Crystal record: CdZn3PbO6 (R3m)

This crystal was built from CdZn3SnO6 (R3m; itself made from Zn3In2O6 by substitution) by replacing Sn by Pb.

VASP relaxed the cell in r2SCAN, with PBE PAW potentials (O, Zn, Cd, Pb_d), a 520 eV cutoff, Gaussian smearing of 0.02 eV. A copy was also relaxed with PBEsol (VASP) and the machine-learned potential SevenNet-l3i5.

Computing times, on virtual CPUs of a shared Intel Xeon server
Method | k-points | One run
r2SCAN (VASP) | 8×8×8 | 4.4 min on 8 CPUs
PBEsol (VASP) | 8×8×8 | 3.2 min on 2 CPUs
TPSS (VASP) | 8×8×8 | 7.8 min on 4 CPUs
TASK (VASP) | 8×8×8 | 4.5 min on 6 CPUs
SevenNet-l3i5 | n/a | under 1 s on 1 CPU
One run is the wall time to compute the 11-atom cell from scratch, at fixed geometry with those k-points, plus any analysis of its bands, orbitals and charges, which differs between methods.

A machine-learned potential finds that this structure, once disturbed, distorts and gains at least 11 meV per atom.

The crystal is trigonal (R3m). Its primitive cell in POSCAR format:
CdZn3PbO6
1.0
3.0012 0 1.7327
0 0 3.4655
-1.0004 -13.912 -1.7327
O Zn Cd Pb
6 3 1 1
Direct
0.9229 0.9229 0.7688
0.0688 0.0688 0.2064
0.1835 0.1835 0.5505
0.7932 0.7932 0.3796
0.3143 0.3143 0.9428
0.6931 0.6931 0.0792
0.2663 0.2663 0.7988
0.745 0.745 0.2351
0.1357 0.1357 0.407
0.8681 0.8681 0.6044
0.0092 0.0092 0.0276

Cd has 4 O at 2.14 to 2.29 Å; Pb has 7 O at 2.13 to 2.49 Å.

At 0 K, SevenNet-l3i5 finds it unstable, with imaginary vibration in a supercell of 44 atoms (down to 87i cm⁻¹).

Property | Method and value
Formation energy (eV/atom) | r2SCAN gives −1.294, PBEsol gives −1.164, SevenNet-l3i5 gives −1.116
Volume per atom (Å³) | r2SCAN gives 13.15, PBEsol gives 13.09, SevenNet-l3i5 gives 13.66
Bulk modulus (GPa) | SevenNet-l3i5 gives 120

It has no band gap in r2SCAN.